Relaxed structures: Hf3TiO8

In Hf3TiO8, every Ti atom was replaced by Ge, Nb or Sn. Each began in the structure of Hf3TiO8, and the atoms and the lattice relaxed within its symmetry.

Hf3TiO8 (P4/mmm), unstable to distortion according to a learned potential, relaxed in PBE (VASP):
{"group": "P4/mmm", "cell": {"a": 3.55, "c": 10.037}, "sites": [["Hf", "1b", 0, 0, 0.5], ["Hf", "2h", 0.5, 0.5, 0.2462], ["O", "4i", 0, 0.5, 0.1201], ["O", "4i", 0, 0.5, 0.3732], ["Ti", "1a", 0, 0, 0]]}

Hf3GeO8 (P4/mmm), unstable to distortion according to a learned potential, relaxed in PBE (VASP):
{"group": "P4/mmm", "cell": {"a": 3.557, "c": 10.054}, "sites": [["Ge", "1a", 0, 0, 0], ["Hf", "1b", 0, 0, 0.5], ["Hf", "2h", 0.5, 0.5, 0.2471], ["O", "4i", 0, 0.5, 0.1204], ["O", "4i", 0, 0.5, 0.3736]]}

Hf3SnO8 (P4/mmm), unstable to distortion according to a learned potential, relaxed in PBE (VASP):
{"group": "P4/mmm", "cell": {"a": 3.601, "c": 10.184}, "sites": [["Hf", "1b", 0, 0, 0.5], ["Hf", "2h", 0.5, 0.5, 0.2517], ["O", "4i", 0, 0.5, 0.127], ["O", "4i", 0, 0.5, 0.3757], ["Sn", "1a", 0, 0, 0]]}
